Relaxed structures: La4Ag3Sn

In La4Ag3Sn, one Sn atom in 4 was replaced by Al, In or Bi. All runs used one cell of 32 atoms, in which the atoms and the lattice relaxed.

La4Ag3Sn (I4/mmm), relaxed in HSE06:
{"group": "I4/mmm", "cell": {"a": 5.466, "c": 15.583}, "sites": [["Ag", "2a", 0, 0, 0], ["Ag", "4e", 0, 0, 0.2471], ["La", "8g", 0, 0.5, 0.1261], ["Sn", "2b", 0, 0, 0.5]]}

La4Ag3Sn (I4/mmm), relaxed in HSEsol:
{"group": "I4/mmm", "cell": {"a": 5.393, "c": 15.4}, "sites": [["Ag", "2a", 0, 0, 0], ["Ag", "4e", 0, 0, 0.2472], ["La", "8g", 0, 0.5, 0.1264], ["Sn", "2b", 0, 0, 0.5]]}

Al substituting for Sn in La4Ag3Sn (I4/mmm), 1 in 4, relaxed in r2SCAN:
{"group": "I4/mmm", "cell": {"a": 7.685, "c": 30.946}, "sites": [["Ag", "4c", 0, 0.5, 0], ["Ag", "4e", 0, 0, 0.1262], ["Ag", "4e", 0, 0, 0.2484], ["Ag", "4e", 0, 0, 0.3758], ["Ag", "8g", 0, 0.5, 0.1226], ["Al", "2a", 0, 0, 0], ["La", "16m", 0.2461, 0.2461, 0.0625], ["La", "16m", 0.2488, 0.2488, 0.314], ["Sn", "2b", 0, 0, 0.5], ["Sn", "4d", 0, 0.5, 0.25]]}

Al substituting for Sn in La4Ag3Sn (I4/mmm), 1 in 4, relaxed in PBEsol:
{"group": "I4/mmm", "cell": {"a": 7.594, "c": 30.113}, "sites": [["Ag", "4c", 0, 0.5, 0], ["Ag", "4e", 0, 0, 0.1264], ["Ag", "4e", 0, 0, 0.2472], ["Ag", "4e", 0, 0, 0.3781], ["Ag", "8g", 0, 0.5, 0.1234], ["Al", "2a", 0, 0, 0], ["La", "16m", 0.2458, 0.2458, 0.0626], ["La", "16m", 0.2475, 0.2475, 0.3141], ["Sn", "2b", 0, 0, 0.5], ["Sn", "4d", 0, 0.5, 0.25]]}

Al substituting for Sn in La4Ag3Sn (I4/mmm), 1 in 4, relaxed in HSE06:
{"group": "I4/mmm", "cell": {"a": 7.714, "c": 31.107}, "sites": [["Ag", "4c", 0, 0.5, 0], ["Ag", "4e", 0, 0, 0.1255], ["Ag", "4e", 0, 0, 0.2492], ["Ag", "4e", 0, 0, 0.3754], ["Ag", "8g", 0, 0.5, 0.1232], ["Al", "2a", 0, 0, 0], ["La", "16m", 0.2469, 0.2469, 0.062], ["La", "16m", 0.2494, 0.2494, 0.3134], ["Sn", "2b", 0, 0, 0.5], ["Sn", "4d", 0, 0.5, 0.25]]}

In substituting for Sn in La4Ag3Sn (I4/mmm), 1 in 4, relaxed in r2SCAN:
{"group": "I4/mmm", "cell": {"a": 7.704, "c": 31.016}, "sites": [["Ag", "4c", 0, 0.5, 0], ["Ag", "4e", 0, 0, 0.1236], ["Ag", "4e", 0, 0, 0.2524], ["Ag", "4e", 0, 0, 0.3712], ["Ag", "8g", 0, 0.5, 0.1233], ["In", "2a", 0, 0, 0], ["La", "16m", 0.2481, 0.2481, 0.1864], ["La", "16m", 0.2484, 0.2484, 0.4362], ["Sn", "2b", 0, 0, 0.5], ["Sn", "4d", 0, 0.5, 0.25]]}

In substituting for Sn in La4Ag3Sn (I4/mmm), 1 in 4, relaxed in PBEsol:
{"group": "I4/mmm", "cell": {"a": 7.6, "c": 30.28}, "sites": [["Ag", "4c", 0, 0.5, 0], ["Ag", "4e", 0, 0, 0.1229], ["Ag", "4e", 0, 0, 0.2523], ["Ag", "4e", 0, 0, 0.3724], ["Ag", "8g", 0, 0.5, 0.1243], ["In", "2a", 0, 0, 0], ["La", "16m", 0.248, 0.248, 0.1862], ["La", "16m", 0.2482, 0.2482, 0.436], ["Sn", "2b", 0, 0, 0.5], ["Sn", "4d", 0, 0.5, 0.25]]}

In substituting for Sn in La4Ag3Sn (I4/mmm), 1 in 4, relaxed in HSE06:
{"group": "I4/mmm", "cell": {"a": 7.735, "c": 31.169}, "sites": [["Ag", "4c", 0, 0.5, 0], ["Ag", "4e", 0, 0, 0.1236], ["Ag", "4e", 0, 0, 0.2518], ["Ag", "4e", 0, 0, 0.372], ["Ag", "8g", 0, 0.5, 0.1238], ["In", "2a", 0, 0, 0], ["La", "16m", 0.2486, 0.2486, 0.4367], ["La", "16m", 0.2487, 0.2487, 0.1869], ["Sn", "2b", 0, 0, 0.5], ["Sn", "4d", 0, 0.5, 0.25]]}

Bi substituting for Sn in La4Ag3Sn (I4/mmm), 1 in 4, relaxed in r2SCAN:
{"group": "I4/mmm", "cell": {"a": 7.7, "c": 31.118}, "sites": [["Ag", "4c", 0, 0.5, 0], ["Ag", "4e", 0, 0, 0.1272], ["Ag", "4e", 0, 0, 0.2509], ["Ag", "4e", 0, 0, 0.3716], ["Ag", "8g", 0, 0.5, 0.1235], ["Bi", "2a", 0, 0, 0], ["La", "16m", 0.2467, 0.2467, 0.4356], ["La", "16m", 0.2494, 0.2494, 0.1867], ["Sn", "2b", 0, 0, 0.5], ["Sn", "4d", 0, 0.5, 0.25]]}

Bi substituting for Sn in La4Ag3Sn (I4/mmm), 1 in 4, relaxed in PBEsol:
{"group": "I4/mmm", "cell": {"a": 7.585, "c": 30.493}, "sites": [["Ag", "4c", 0, 0.5, 0], ["Ag", "4e", 0, 0, 0.1263], ["Ag", "4e", 0, 0, 0.251], ["Ag", "4e", 0, 0, 0.3722], ["Ag", "8g", 0, 0.5, 0.1244], ["Bi", "2a", 0, 0, 0], ["La", "16m", 0.2471, 0.2471, 0.4356], ["La", "16m", 0.2492, 0.2492, 0.1867], ["Sn", "2b", 0, 0, 0.5], ["Sn", "4d", 0, 0.5, 0.25]]}

Bi substituting for Sn in La4Ag3Sn (I4/mmm), 1 in 4, relaxed in HSE06:
{"group": "I4/mmm", "cell": {"a": 7.733, "c": 31.25}, "sites": [["Ag", "4c", 0, 0.5, 0], ["Ag", "4e", 0, 0, 0.1283], ["Ag", "4e", 0, 0, 0.2483], ["Ag", "4e", 0, 0, 0.374], ["Ag", "8g", 0, 0.5, 0.1237], ["Bi", "2a", 0, 0, 0], ["La", "16m", 0.2477, 0.2477, 0.4363], ["La", "16m", 0.2493, 0.2493, 0.3128], ["Sn", "2b", 0, 0, 0.5], ["Sn", "4d", 0, 0.5, 0.25]]}

Bi substituting for Sn in La4Ag3Sn (I4/mmm), 1 in 4, relaxed in HSEsol:
{"group": "I4/mmm", "cell": {"a": 7.629, "c": 30.853}, "sites": [["Ag", "4c", 0, 0.5, 0], ["Ag", "4e", 0, 0, 0.1281], ["Ag", "4e", 0, 0, 0.2486], ["Ag", "4e", 0, 0, 0.3738], ["Ag", "8g", 0, 0.5, 0.1238], ["Bi", "2a", 0, 0, 0], ["La", "16m", 0.2477, 0.2477, 0.436], ["La", "16m", 0.2494, 0.2494, 0.313], ["Sn", "2b", 0, 0, 0.5], ["Sn", "4d", 0, 0.5, 0.25]]}
